Relaxed structures: In2GaAlSb4

Biaxial strain was applied to In2GaAlSb4 in the (001) plane. Positive strain is tensile. Indices refer to the conventional cell of the ordered crystal (Cm). The atoms and the rest of the lattice relaxed, so that the only stress is the imposed one.

In2GaAlSb4 (Cm), +1.5% biaxial strain in the (001) plane, relaxed in PBE (VASP):
{"group": "Cm", "cell": {"a": 15.281, "b": 4.61, "c": 7.803, "beta": 100.71}, "sites": [["Al", "2a", 0.4981, 0.5, 0.9943], ["Ga", "2a", 0.2519, 0, 0.7545], ["In", "2a", 0.0025, 0.5, 0.5048], ["In", "2a", 0.2488, 0.5, 0.2451], ["Sb", "2a", 0.1798, 0, 0.0469], ["Sb", "2a", 0.1946, 0.5, 0.5783], ["Sb", "2a", 0.4339, 0, 0.8246], ["Sb", "2a", 0.4406, 0.5, 0.3013]]}

In2GaAlSb4 (Cm), +1.5% biaxial strain in the (001) plane, relaxed in LDA (CP2K):
{"group": "Cm", "cell": {"a": 14.902, "b": 4.499, "c": 7.604, "beta": 100.72}, "sites": [["Al", "2a", 0.0019, 0, 0.0061], ["Ga", "2a", 0.2482, 0.5, 0.2462], ["In", "2a", 0.2511, 0, 0.7547], ["In", "2a", 0.4975, 0, 0.4946], ["Sb", "2a", 0.0594, 0, 0.6979], ["Sb", "2a", 0.0666, 0.5, 0.1757], ["Sb", "2a", 0.3055, 0, 0.4216], ["Sb", "2a", 0.3198, 0.5, 0.9532]]}

In2GaAlSb4 (Cm), +3% biaxial strain in the (001) plane, relaxed in PBE (VASP):
{"group": "Cm", "cell": {"a": 15.508, "b": 4.678, "c": 7.733, "beta": 101.5}, "sites": [["Al", "2a", 0.0017, 0, 0.006], ["Ga", "2a", 0.2478, 0.5, 0.2455], ["In", "2a", 0.2509, 0, 0.7556], ["In", "2a", 0.4971, 0, 0.4957], ["Sb", "2a", 0.0599, 0, 0.6983], ["Sb", "2a", 0.0662, 0.5, 0.1749], ["Sb", "2a", 0.3057, 0, 0.4212], ["Sb", "2a", 0.3206, 0.5, 0.9527]]}

In2GaAlSb4 (Cm), +3% biaxial strain in the (001) plane, relaxed in LDA (CP2K):
{"group": "Cm", "cell": {"a": 15.123, "b": 4.566, "c": 7.532, "beta": 101.55}, "sites": [["Al", "2a", 0.0017, 0, 0.0065], ["Ga", "2a", 0.2479, 0.5, 0.2463], ["In", "2a", 0.2507, 0, 0.7554], ["In", "2a", 0.4971, 0, 0.4952], ["Sb", "2a", 0.0598, 0, 0.6975], ["Sb", "2a", 0.0668, 0.5, 0.1753], ["Sb", "2a", 0.3058, 0, 0.4211], ["Sb", "2a", 0.3201, 0.5, 0.9528]]}

In2GaAlSb4 (Cm), +4.5% biaxial strain in the (001) plane, relaxed in PBE (VASP):
{"group": "Cm", "cell": {"a": 15.734, "b": 4.746, "c": 7.666, "beta": 102.31}, "sites": [["Al", "2a", 0.4984, 0.5, 0.9939], ["Ga", "2a", 0.2524, 0, 0.7542], ["In", "2a", 0.0032, 0.5, 0.5039], ["In", "2a", 0.2493, 0.5, 0.2436], ["Sb", "2a", 0.1791, 0, 0.0474], ["Sb", "2a", 0.1941, 0.5, 0.5792], ["Sb", "2a", 0.4338, 0, 0.8257], ["Sb", "2a", 0.4398, 0.5, 0.3022]]}

In2GaAlSb4 (Cm), +4.5% biaxial strain in the (001) plane, relaxed in r2SCAN (VASP):
{"group": "Cm", "cell": {"a": 15.558, "b": 4.693, "c": 7.58, "beta": 102.27}, "sites": [["Al", "2a", 0.0016, 0, 0.0059], ["Ga", "2a", 0.2475, 0.5, 0.2466], ["In", "2a", 0.2507, 0, 0.7566], ["In", "2a", 0.4968, 0, 0.4955], ["Sb", "2a", 0.0603, 0, 0.6967], ["Sb", "2a", 0.0667, 0.5, 0.1746], ["Sb", "2a", 0.3059, 0, 0.4209], ["Sb", "2a", 0.3205, 0.5, 0.9532]]}

In2GaAlSb4 (Cm), +4.5% biaxial strain in the (001) plane, relaxed in LDA (CP2K):
{"group": "Cm", "cell": {"a": 15.344, "b": 4.632, "c": 7.461, "beta": 102.38}, "sites": [["Al", "2a", 0.0015, 0, 0.0068], ["Ga", "2a", 0.2477, 0.5, 0.2464], ["In", "2a", 0.2505, 0, 0.7562], ["In", "2a", 0.4968, 0, 0.4957], ["Sb", "2a", 0.0603, 0, 0.697], ["Sb", "2a", 0.0669, 0.5, 0.1748], ["Sb", "2a", 0.3061, 0, 0.4205], ["Sb", "2a", 0.3203, 0.5, 0.9526]]}

In2GaAlSb4 (Cm), +4.5% biaxial strain in the (001) plane, other dimensions held, relaxed in PBE (VASP):
{"group": "Cm", "cell": {"a": 15.733, "b": 4.746, "c": 7.891, "beta": 100.41}, "sites": [["Al", "2a", 0.0018, 0, 0.0053], ["Ga", "2a", 0.2478, 0.5, 0.2456], ["In", "2a", 0.2511, 0, 0.756], ["In", "2a", 0.4973, 0, 0.4968], ["Sb", "2a", 0.0599, 0, 0.698], ["Sb", "2a", 0.0659, 0.5, 0.1748], ["Sb", "2a", 0.3059, 0, 0.4215], ["Sb", "2a", 0.3204, 0.5, 0.9519]]}

In2GaAlSb4 (Cm), +4.5% biaxial strain in the (001) plane, other dimensions held, relaxed in LDA (CP2K):
{"group": "Cm", "cell": {"a": 15.343, "b": 4.632, "c": 7.69, "beta": 100.42}, "sites": [["Al", "2a", 0.0017, 0, 0.006], ["Ga", "2a", 0.2479, 0.5, 0.2461], ["In", "2a", 0.2509, 0, 0.7556], ["In", "2a", 0.4973, 0, 0.4966], ["Sb", "2a", 0.0599, 0, 0.697], ["Sb", "2a", 0.0665, 0.5, 0.1757], ["Sb", "2a", 0.3061, 0, 0.4213], ["Sb", "2a", 0.3197, 0.5, 0.9516]]}
